Relaxed structures: CuSn2GaO4

Films of CuSn2GaO4 with (100) faces were cut to different thicknesses. Each has the bulk's composition, and bare surfaces. Indices refer to the conventional cell of the ordered crystal (C2/m). The in-plane lattice was held at the bulk's, and all atoms relaxed.

The (100) surface of CuSn2GaO4 (C2/m), 5.6 Å film, relaxed in HSE06:
8
Lattice="6.143 0 0 0 3.2409 0 0 0 18.4331" pbc="T T F"
Sn 3.57 1.62 6.69
O 4.74 0 7.321
O 3.189 1.62 8.792
Ga 4.453 0 9.217
Cu 1.382 1.62 9.217
O 5.718 1.62 9.641
O 4.167 0 11.112
Sn 5.337 1.62 11.743

The (100) surface of CuSn2GaO4 (C2/m), 5.6 Å film, relaxed in PBEsol:
8
Lattice="6.0567 0 0 0 3.2351 0 0 0 18.4331" pbc="T T F"
Sn 3.449 1.618 6.69
O 4.656 0 7.301
O 3.136 1.618 8.824
Ga 4.391 0 9.217
Cu 1.362 1.618 9.217
O 5.646 1.618 9.609
O 4.125 0 11.132
Sn 5.333 1.618 11.743

The (100) surface of CuSn2GaO4 (C2/m), 5.6 Å film, relaxed in r2SCAN:
8
Lattice="6.0999 0 0 0 3.2336 0 0 0 18.4331" pbc="T T F"
Sn 3.499 1.617 6.692
O 4.689 0 7.314
O 3.162 1.617 8.814
Ga 4.422 0 9.217
Cu 1.372 1.617 9.217
O 5.683 1.617 9.619
O 4.155 0 11.12
Sn 5.345 1.617 11.741

The (100) surface of CuSn2GaO4 (C2/m), 5.6 Å film, relaxed in r2SCAN+D3(BJ)-ATM:
8
Lattice="6.0775 0 0 0 3.221 0 0 0 18.4331" pbc="T T F"
Sn 3.497 1.611 6.686
O 4.69 0 7.314
O 3.152 1.611 8.807
Ga 4.406 0 9.217
Cu 1.367 1.611 9.217
O 5.66 1.611 9.626
O 4.122 0 11.119
Sn 5.315 1.611 11.747

The (100) surface of CuSn2GaO4 (C2/m), 11.3 Å film, relaxed in HSE06:
16
Lattice="6.143 0 0 0 3.2409 0 0 0 24.0729" pbc="T T F"
Sn 3.414 1.62 6.685
O 4.618 0 7.268
O 3.088 1.62 8.788
Ga 4.43 0 9.165
Cu 1.285 1.62 9.249
O 5.6 1.62 9.628
O 4.041 0 11.06
Sn 5.182 1.62 11.851
Sn 2.036 0 12.222
O 3.177 1.62 13.012
O 1.617 0 14.445
Cu 5.932 0 14.824
Ga 2.787 1.62 14.907
O 4.129 0 15.285
O 2.599 1.62 16.805
Sn 3.804 0 17.387

The (100) surface of CuSn2GaO4 (C2/m), 11.3 Å film, relaxed in PBEsol:
16
Lattice="6.0567 0 0 0 3.2351 0 0 0 24.0729" pbc="T T F"
Sn 3.441 1.618 6.77
O 4.687 0 7.33
O 3.167 1.618 8.891
Ga 4.53 0 9.241
Cu 1.412 1.618 9.402
O 5.66 1.618 9.716
O 4.044 0 11.115
Sn 1.983 0 12.038
Sn 5.133 1.618 12.035
O 3.071 1.618 12.957
O 1.456 0 14.357
Cu 5.704 0 14.671
Ga 2.586 1.618 14.831
O 3.948 0 15.182
O 2.429 1.618 16.743
Sn 3.675 0 17.303

The (100) surface of CuSn2GaO4 (C2/m), 11.3 Å film, relaxed in r2SCAN:
16
Lattice="6.0999 0 0 0 3.2336 0 0 0 24.0729" pbc="T T F"
Sn 3.433 1.617 6.744
O 4.661 0 7.317
O 3.14 1.617 8.858
Ga 4.499 0 9.217
Cu 1.36 1.617 9.337
O 5.642 1.617 9.687
O 4.049 0 11.098
Sn 5.156 1.617 11.968
Sn 2.011 0 12.105
O 3.117 1.617 12.975
O 1.525 0 14.386
Cu 5.807 0 14.736
Ga 2.668 1.617 14.856
O 4.026 0 15.215
O 2.505 1.617 16.756
Sn 3.734 0 17.329

The (100) surface of CuSn2GaO4 (C2/m), 11.3 Å film, relaxed in r2SCAN+D3(BJ)-ATM:
16
Lattice="6.0775 0 0 0 3.221 0 0 0 24.0729" pbc="T T F"
Sn 3.452 1.611 6.759
O 4.685 0 7.333
O 3.157 1.611 8.871
Ga 4.514 0 9.234
Cu 1.384 1.611 9.363
O 5.647 1.611 9.71
O 4.043 0 11.108
Sn 5.141 1.611 11.996
Sn 2 0 12.077
O 3.097 1.611 12.965
O 1.494 0 14.363
Cu 5.756 0 14.71
Ga 2.627 1.611 14.839
O 3.983 0 15.202
O 2.456 1.611 16.74
Sn 3.689 0 17.314

The (100) surface of CuSn2GaO4 (C2/m), 16.9 Å film, relaxed in HSE06:
24
Lattice="6.143 0 0 0 3.2409 0 0 0 29.7128" pbc="T T F"
Sn 3.289 1.62 6.611
O 4.492 0 7.196
O 2.962 1.62 8.715
Ga 4.298 0 9.094
Cu 1.159 1.62 9.172
O 5.476 1.62 9.551
O 3.92 0 10.99
Sn 5.067 1.62 11.765
Sn 1.911 0 12.207
O 3.085 1.62 12.965
O 1.52 0 14.419
Cu 5.835 0 14.856
Ga 2.764 1.62 14.856
O 4.008 0 15.294
O 2.443 1.62 16.748
Sn 3.616 0 17.506
Sn 0.46 1.62 17.948
O 1.607 0 18.723
O 0.052 1.62 20.162
Cu 4.369 1.62 20.541
Ga 1.23 0 20.619
O 2.565 1.62 20.998
O 1.036 0 22.516
Sn 2.238 1.62 23.102

The (100) surface of CuSn2GaO4 (C2/m), 16.9 Å film, relaxed in PBEsol:
24
Lattice="6.0567 0 0 0 3.2351 0 0 0 29.7128" pbc="T T F"
Sn 3.388 1.618 6.77
O 4.638 0 7.322
O 3.139 1.618 8.896
Ga 4.489 0 9.235
Cu 1.382 1.618 9.399
O 5.633 1.618 9.706
O 4.035 0 11.116
Sn 5.142 1.618 11.996
Sn 1.971 0 12.117
O 3.114 1.618 12.982
O 1.491 0 14.402
Cu 5.753 0 14.856
Ga 2.725 1.618 14.856
O 3.959 0 15.311
O 2.336 1.618 16.731
Sn 3.479 0 17.596
Sn 0.308 1.618 17.717
O 1.415 0 18.597
O 5.874 1.618 20.007
Cu 4.068 1.618 20.314
Ga 0.961 0 20.478
O 2.311 1.618 20.817
O 0.812 0 22.391
Sn 2.062 1.618 22.942

The (100) surface of CuSn2GaO4 (C2/m), 16.9 Å film, relaxed in r2SCAN:
24
Lattice="6.0999 0 0 0 3.2336 0 0 0 29.7128" pbc="T T F"
Sn 3.397 1.617 6.717
O 4.622 0 7.294
O 3.1 1.617 8.831
Ga 4.448 0 9.193
Cu 1.319 1.617 9.306
O 5.603 1.617 9.661
O 4.015 0 11.076
Sn 5.132 1.617 11.919
Sn 1.968 0 12.152
O 3.118 1.617 12.979
O 1.508 0 14.404
Cu 5.794 0 14.856
Ga 2.744 1.617 14.856
O 3.98 0 15.309
O 2.371 1.617 16.734
Sn 3.521 0 17.561
Sn 0.357 1.617 17.794
O 1.474 0 18.637
O 5.985 1.617 20.052
Cu 4.169 1.617 20.407
Ga 1.04 0 20.519
O 2.388 1.617 20.882
O 0.866 0 22.419
Sn 2.092 1.617 22.996

The (100) surface of CuSn2GaO4 (C2/m), 16.9 Å film, relaxed in r2SCAN+D3(BJ)-ATM:
24
Lattice="6.0775 0 0 0 3.221 0 0 0 29.7128" pbc="T T F"
Sn 3.436 1.611 6.758
O 4.667 0 7.333
O 3.143 1.611 8.871
Ga 4.489 0 9.234
Cu 1.369 1.611 9.36
O 5.634 1.611 9.708
O 4.036 0 11.11
Sn 5.143 1.611 11.971
Sn 1.981 0 12.142
O 3.123 1.611 12.986
O 1.505 0 14.399
Cu 5.773 0 14.856
Ga 2.734 1.611 14.856
O 3.964 0 15.314
O 2.345 1.611 16.727
Sn 3.487 0 17.57
Sn 0.325 1.611 17.742
O 1.433 0 18.603
O 5.913 1.611 20.005
Cu 4.099 1.611 20.353
Ga 0.979 0 20.479
O 2.326 1.611 20.842
O 0.802 0 22.379
Sn 2.033 1.611 22.955
